Sr3Mn2WO9 (P63mc)

The starting structure is that of Ba3Fe2WO9 (P63mc), with Fe replaced by Mn, and Ba replaced by Sr.

VASP relaxed the atoms and the lattice in PBE+U, with PBE PAW potentials (O, Mn_pv, Sr_sv, W_sv), a 520 eV cutoff, Gaussian smearing of 0.05 eV, U = 3.9 eV on Mn d, U = 6.2 eV on W d and 5×5×2 k-points along the computed cell's own vectors. r2SCAN was run once at that geometry, with no U, from the same starting spins. The spins are collinear and spin–orbit coupling is left out, so no moment has an orbital part. An atom's moment is the part within a sphere round it, so the atoms' moments needn't add up to the cell's. In a test, such moments on V to Ni lay typically 0.2 to 0.4 μB from measured ordered moments. In a test, a search of spin orders like the one below ended with antiparallel spins for three in four known antiferromagnets, and with parallel ones for seven in eight ferromagnets.

Computing times, on virtual CPUs of a shared Intel Xeon server
Method | k-points | Work | Runs | Total CPU time
PBE+U (VASP) | 5×5×2 | 1 cell of 30 atoms, relaxed | 4 | 3.2 h
r2SCAN (VASP) | 5×5×2 | 1 cell of 30 atoms, fixed geometry | 1 | 88 min
A total includes any relaxation, mostly from another method's geometry, and further runs for band edges, spin states, other properties or references, whose cells and meshes can differ.

A machine-learned potential finds that the relaxed structure, once disturbed, distorts and gains about 11 meV per atom or more. The PBE+U formation energy is against the pure elements, each relaxed by the same method but with no U on Mn or W. It includes the fitted corrections of Wang et al. (2021) that the Materials Project uses: −0.687 eV for each O, −1.668 eV for each Mn and −4.438 eV for each W. In a test on known compounds, such values lay typically 0.05 eV per atom from measured enthalpies, and over 0.18 in one case of ten. It doesn't show whether the crystal is stable against other compounds.

Net spin moment of the 30-atom cell: PBE+U gives 16.00 μB, r2SCAN gives 16.00 μB
Formation energy: PBE+U gives −2.650 eV/atom
Volume: PBE+U gives 13.40 Å³ per atom

In PBE+U the state given has parallel spins, and a gap at the computed k-points. Its spins started with sizes of 5 μB on Mn and 0.6 μB on W. The crystal was first relaxed from a start with parallel spins, and two other patterns of signs were then tried at that geometry. The first state is the one given. The nearest other had antiparallel spins that cancel, and lay within 1 meV per atom of Mn of it, above or below. So small a difference leaves the true order open. The relaxation kept the symmetry of the atoms and their starting spins. Any distortions of under 0.02 Å were then averaged out.

The crystal is hexagonal, P63mc (No. 186), with a = 5.686 Å, c = 14.356 Å. These and the sites are of the conventional cell, and the computed one has 30 atoms.

Element | Site | Position | Spin moment in PBE+U (μB) | Spin moment in r2SCAN (μB)
O | 6c | 0.0255, 0.5128, 0.2483 | −0.01 | 0.01
O | 6c | 0.1689, 0.3377, 0.4088 | 0.01 | 0.02
O | 6c | 0.1717, 0.3434, 0.0817 | −0.03 | 0.03
Mn | 2a | 0, 0, 0.0038 | 4.36 | 4.19
Mn | 2b | 1/3, 2/3, 0.1511 | 3.43 | 3.24
Sr | 2a | 0, 0, 0.2420 | 0.00 | 0.00
Sr | 2b | 2/3, 1/3, 0.4322 | 0.00 | 0.00
Sr | 2b | 2/3, 1/3, 0.1131 | 0.00 | 0.00
W | 2b | 1/3, 2/3, 0.3412 | 0.06 | 0.08